Relaxed structures: Ba2ScPbO6

One point defect at a time was put into Ba2ScPbO6: Sc vacancy; H interstitial. The perfect cell has 40 atoms. Its lattice was held, and the atoms relaxed.

Ba2ScPbO6 (Fm-3m), relaxed in r2SCAN:
{"group": "Fm-3m", "cell": {"a": 8.451}, "sites": [["Ba", "8c", 0.25, 0.25, 0.25], ["O", "24e", 0, 0, 0.2538], ["Pb", "4a", 0, 0, 0], ["Sc", "4b", 0, 0, 0.5]]}

Ba2ScPbO6 (Fm-3m), relaxed in PBEsol:
{"group": "Fm-3m", "cell": {"a": 8.409}, "sites": [["Ba", "8c", 0.25, 0.25, 0.25], ["O", "24e", 0, 0, 0.2546], ["Pb", "4a", 0, 0, 0], ["Sc", "4b", 0, 0, 0.5]]}

A neutral Sc vacancy in Ba2ScPbO6 (Fm-3m), 40-atom cell, relaxed in r2SCAN:
39
Lattice="0 0 8.4515 8.4515 0 0 0 8.4515 0" pbc="T T T"
O 6.384 4.088 0.006
O 4.365 6.38 0.021
O 2.149 8.317 0.041
O 0.133 2.146 0.09
O 4.218 4.204 2.041
O 4.281 0.029 2.062
O 0.017 4.326 2.062
O 8.4 8.354 2.139
Ba 2.191 2.188 2.178
Ba 6.271 2.18 2.173
Ba 2.192 6.268 2.183
Ba 6.272 6.264 2.18
O 8.412 2.068 4.118
O 2.072 0.041 4.164
O 4.259 2.048 4.239
Pb 0.002 4.224 4.218
O 2.051 4.194 4.229
O 6.405 4.255 4.207
O 4.197 6.401 4.198
Sc 0.002 8.45 4.218
Pb 4.228 8.45 4.218
O 0.044 6.38 4.318
O 6.384 8.408 4.272
O 0.056 0.095 6.298
Ba 2.184 2.185 6.256
Ba 6.264 2.181 6.253
Ba 2.186 6.269 6.263
Ba 6.266 6.261 6.258
O 8.44 4.123 6.375
O 4.239 4.245 6.395
O 4.175 8.42 6.374
O 8.323 6.303 8.346
O 6.307 0.132 8.396
O 4.091 2.068 8.415
Sc 0.002 4.224 8.444
Pb 4.228 4.224 8.444
O 2.072 4.36 8.43
Pb 0.002 8.45 8.444
Sc 4.228 8.45 8.444

A neutral Sc vacancy in Ba2ScPbO6 (Fm-3m), 40-atom cell, relaxed in PBEsol:
39
Lattice="0 0 8.4092 8.4092 0 0 0 8.4092 0" pbc="T T T"
O 6.362 3.984 0.014
O 4.43 6.357 0.075
O 2.143 8.178 0.061
O 0.21 2.141 0.208
O 4.286 0.092 2.042
O 0.022 4.425 2.042
O 4.191 4.143 2.051
O 8.325 8.186 2.133
Ba 2.196 2.188 2.178
Ba 6.241 2.167 2.154
Ba 2.182 6.237 2.178
Ba 6.239 6.227 2.177
O 8.327 2.05 3.979
O 2.052 0.091 4.112
O 4.144 6.349 4.133
O 2.061 4.141 4.21
Pb 0.002 4.203 4.197
O 6.353 4.265 4.184
Sc 0.002 8.408 4.197
Pb 4.207 8.408 4.197
O 4.27 2.058 4.261
O 6.362 8.316 4.282
O 0.087 6.357 4.415
Ba 2.175 2.179 6.217
Ba 6.232 2.17 6.216
Ba 2.174 6.24 6.24
Ba 6.218 6.219 6.216
O 0.089 0.221 6.261
O 4.223 4.264 6.343
O 8.392 3.982 6.352
O 4.128 8.315 6.352
O 8.204 6.265 8.186
O 6.271 0.229 8.333
O 3.984 2.049 8.319
Sc 0.002 4.203 8.402
Pb 4.207 4.203 8.402
O 2.053 4.423 8.38
Pb 0.002 8.408 8.402
Sc 4.207 8.408 8.402

A neutral H interstitial in Ba2ScPbO6 (Fm-3m), 40-atom cell, relaxed in r2SCAN:
41
Lattice="0 0 8.4515 8.4515 0 0 0 8.4515 0" pbc="T T T"
O 2.154 0.227 0.045
O 4.405 2.077 0.008
O 8.252 2.11 0.016
Pb 4.311 4.212 0.005
Sc 8.322 4.159 0.003
Pb 0.021 8.391 0.001
Sc 4.223 8.412 0
O 6.385 4.507 0.129
Ba 2.115 2.098 2.128
Ba 6.339 2.06 2.133
O 0.116 4.2 2.077
O 4.095 4.206 2.133
O 4.289 8.422 2.078
O 8.408 8.398 2.145
Ba 6.35 6.338 2.166
Ba 2.125 6.377 2.226
O 6.306 4.098 4.111
O 0.117 2.057 4.216
O 4.118 2.13 4.221
Sc 4.235 4.202 4.225
Pb 8.45 4.2 4.228
O 4.331 6.293 4.233
O 8.361 6.353 4.24
O 2.09 8.351 4.188
Pb 4.243 8.445 4.224
Sc 8.447 8.442 4.226
O 6.379 0.096 4.272
O 2.147 4.32 4.337
Ba 2.134 6.401 6.221
Ba 2.115 2.081 6.302
Ba 6.338 2.054 6.315
O 4.336 4.195 6.32
Ba 6.347 6.315 6.31
O 0.055 8.43 6.308
O 8.319 4.168 6.376
O 4.189 8.438 6.372
O 2.066 4.058 8.342
H 1.922 5.018 8.42
O 0.382 6.227 8.438
O 3.901 6.323 8.44
O 6.32 8.175 8.403
